Relaxed structures: CsMgZn3As3

In CsMgZn3As3, every As atom was replaced by P, Sb or Bi. Each began in the structure of CsMgZn3As3, and the atoms and the lattice relaxed within its symmetry.

CsMgZn3As3 (Pmm2), relaxed in SG4 (VASP):
{"group": "Pmm2", "cell": {"a": 4.167, "b": 4.242, "c": 10.522}, "sites": [["As", "1a", 0, 0, 0.5091], ["As", "1d", 0.5, 0.5, 0.2146], ["As", "1d", 0.5, 0.5, 0.7896], ["Cs", "1a", 0, 0, 0.0009], ["Mg", "1c", 0.5, 0, 0.3523], ["Zn", "1b", 0, 0.5, 0.3464], ["Zn", "1b", 0, 0.5, 0.6609], ["Zn", "1c", 0.5, 0, 0.6607]]}

CsMgZn3As3 (Pmm2), relaxed in HSE06 (our DFT code):
{"group": "Pmm2", "cell": {"a": 4.227, "b": 4.31, "c": 10.774}, "sites": [["As", "1a", 0, 0, 0.5076], ["As", "1d", 0.5, 0.5, 0.2225], ["As", "1d", 0.5, 0.5, 0.7825], ["Cs", "1a", 0, 0, 0.0024], ["Mg", "1c", 0.5, 0, 0.3544], ["Zn", "1b", 0, 0.5, 0.348], ["Zn", "1b", 0, 0.5, 0.6586], ["Zn", "1c", 0.5, 0, 0.6585]]}

CsMgZn3As3 (Pmm2), relaxed in r2SCANh (our DFT code):
{"group": "Pmm2", "cell": {"a": 4.197, "b": 4.283, "c": 10.727}, "sites": [["As", "1a", 0, 0, 0.5081], ["As", "1d", 0.5, 0.5, 0.2226], ["As", "1d", 0.5, 0.5, 0.7823], ["Cs", "1a", 0, 0, 0.0017], ["Mg", "1c", 0.5, 0, 0.3548], ["Zn", "1b", 0, 0.5, 0.3478], ["Zn", "1b", 0, 0.5, 0.6588], ["Zn", "1c", 0.5, 0, 0.6584]]}

CsMgZn3As3 (Pmm2), relaxed in optB88-vdW (CP2K):
{"group": "Pmm2", "cell": {"a": 4.279, "b": 4.341, "c": 10.696}, "sites": [["As", "1a", 0, 0, 0.5078], ["As", "1d", 0.5, 0.5, 0.214], ["As", "1d", 0.5, 0.5, 0.7912], ["Cs", "1a", 0, 0, 0.0016], ["Mg", "1c", 0.5, 0, 0.3527], ["Zn", "1b", 0, 0.5, 0.3428], ["Zn", "1b", 0, 0.5, 0.6604], ["Zn", "1c", 0.5, 0, 0.6641]]}

CsMgZn3P3 (Pmm2), relaxed in HSE06 (our DFT code):
{"group": "Pmm2", "cell": {"a": 4.108, "b": 4.204, "c": 10.487}, "sites": [["Cs", "1a", 0, 0, 0.0021], ["Mg", "1c", 0.5, 0, 0.3561], ["P", "1a", 0, 0, 0.5077], ["P", "1d", 0.5, 0.5, 0.229], ["P", "1d", 0.5, 0.5, 0.7761], ["Zn", "1b", 0, 0.5, 0.3494], ["Zn", "1b", 0, 0.5, 0.6568], ["Zn", "1c", 0.5, 0, 0.6573]]}

CsMgZn3Sb3 (Pmm2), relaxed in PBEsol (our DFT code):
{"group": "Pmm2", "cell": {"a": 4.44, "b": 4.487, "c": 11.17}, "sites": [["Cs", "1a", 0, 0, 0.9999], ["Mg", "1c", 0.5, 0, 0.3519], ["Sb", "1a", 0, 0, 0.5111], ["Sb", "1d", 0.5, 0.5, 0.2073], ["Sb", "1d", 0.5, 0.5, 0.7947], ["Zn", "1b", 0, 0.5, 0.3457], ["Zn", "1b", 0, 0.5, 0.663], ["Zn", "1c", 0.5, 0, 0.6609]]}

CsMgZn3Sb3 (Pmm2), relaxed in HSE06 (our DFT code):
{"group": "Pmm2", "cell": {"a": 4.488, "b": 4.556, "c": 11.482}, "sites": [["Cs", "1a", 0, 0, 0.0025], ["Mg", "1c", 0.5, 0, 0.3531], ["Sb", "1a", 0, 0, 0.5088], ["Sb", "1d", 0.5, 0.5, 0.2146], ["Sb", "1d", 0.5, 0.5, 0.789], ["Zn", "1b", 0, 0.5, 0.347], ["Zn", "1b", 0, 0.5, 0.6603], ["Zn", "1c", 0.5, 0, 0.6593]]}

CsMgZn3Bi3 (Pmm2), unstable to distortion according to a learned potential, relaxed in PBEsol (our DFT code):
{"group": "Pmm2", "cell": {"a": 4.567, "b": 4.577, "c": 11.331}, "sites": [["Bi", "1a", 0, 0, 0.5108], ["Bi", "1d", 0.5, 0.5, 0.1998], ["Bi", "1d", 0.5, 0.5, 0.802], ["Cs", "1a", 0, 0, 0.0003], ["Mg", "1c", 0.5, 0, 0.35], ["Zn", "1b", 0, 0.5, 0.3419], ["Zn", "1b", 0, 0.5, 0.6666], ["Zn", "1c", 0.5, 0, 0.6632]]}

CsMgZn3Bi3 (Pmm2), unstable to distortion according to a learned potential, relaxed in SG4 (VASP):
{"group": "Pmm2", "cell": {"a": 4.545, "b": 4.577, "c": 11.325}, "sites": [["Bi", "1a", 0, 0, 0.4893], ["Bi", "1d", 0.5, 0.5, 0.197], ["Bi", "1d", 0.5, 0.5, 0.8013], ["Cs", "1a", 0, 0, 0.9997], ["Mg", "1b", 0, 0.5, 0.6489], ["Zn", "1b", 0, 0.5, 0.3378], ["Zn", "1c", 0.5, 0, 0.3324], ["Zn", "1c", 0.5, 0, 0.6589]]}

CsMgZn3Bi3 (Pmm2), unstable to distortion according to a learned potential, relaxed in HSE06 (our DFT code):
{"group": "Pmm2", "cell": {"a": 4.595, "b": 4.647, "c": 11.663}, "sites": [["Bi", "1a", 0, 0, 0.5086], ["Bi", "1d", 0.5, 0.5, 0.2078], ["Bi", "1d", 0.5, 0.5, 0.7956], ["Cs", "1a", 0, 0, 0.0029], ["Mg", "1c", 0.5, 0, 0.351], ["Zn", "1b", 0, 0.5, 0.3445], ["Zn", "1b", 0, 0.5, 0.6627], ["Zn", "1c", 0.5, 0, 0.6615]]}

CsMgZn3Bi3 (Pmm2), unstable to distortion according to a learned potential, relaxed in r2SCANh (our DFT code):
{"group": "Pmm2", "cell": {"a": 4.595, "b": 4.604, "c": 11.592}, "sites": [["Bi", "1a", 0, 0, 0.5093], ["Bi", "1d", 0.5, 0.5, 0.2079], ["Bi", "1d", 0.5, 0.5, 0.795], ["Cs", "1a", 0, 0, 0.0018], ["Mg", "1c", 0.5, 0, 0.353], ["Zn", "1b", 0, 0.5, 0.3436], ["Zn", "1b", 0, 0.5, 0.6644], ["Zn", "1c", 0.5, 0, 0.6597]]}

CsMgZn3Sb3 (Pmm2), held on the lattice of CsMgZn3As3, relaxed in r2SCAN (our DFT code):
{"group": "Pmm2", "cell": {"a": 4.199, "b": 4.286, "c": 10.721}, "sites": [["Cs", "1a", 0, 0, 0.0003], ["Mg", "1c", 0.5, 0, 0.3441], ["Sb", "1a", 0, 0, 0.5096], ["Sb", "1d", 0.5, 0.5, 0.1935], ["Sb", "1d", 0.5, 0.5, 0.8102], ["Zn", "1b", 0, 0.5, 0.341], ["Zn", "1b", 0, 0.5, 0.6681], ["Zn", "1c", 0.5, 0, 0.6679]]}

CsMgZn3Sb3 (Pmm2), held on the lattice of CsMgZn3As3, relaxed in PBEsol (our DFT code):
{"group": "Pmm2", "cell": {"a": 4.17, "b": 4.25, "c": 10.524}, "sites": [["Cs", "1a", 0, 0, 0.9996], ["Mg", "1c", 0.5, 0, 0.3414], ["Sb", "1a", 0, 0, 0.5104], ["Sb", "1d", 0.5, 0.5, 0.1862], ["Sb", "1d", 0.5, 0.5, 0.8168], ["Zn", "1b", 0, 0.5, 0.339], ["Zn", "1b", 0, 0.5, 0.6706], ["Zn", "1c", 0.5, 0, 0.6706]]}

CsMgZn3Sb3 (Pmm2), held on the lattice of CsMgZn3As3, relaxed in HSE06 (our DFT code):
{"group": "Pmm2", "cell": {"a": 4.229, "b": 4.312, "c": 10.764}, "sites": [["Cs", "1a", 0, 0, 0.0011], ["Mg", "1c", 0.5, 0, 0.3433], ["Sb", "1a", 0, 0, 0.5089], ["Sb", "1d", 0.5, 0.5, 0.1931], ["Sb", "1d", 0.5, 0.5, 0.8111], ["Zn", "1b", 0, 0.5, 0.3401], ["Zn", "1b", 0, 0.5, 0.6687], ["Zn", "1c", 0.5, 0, 0.6684]]}
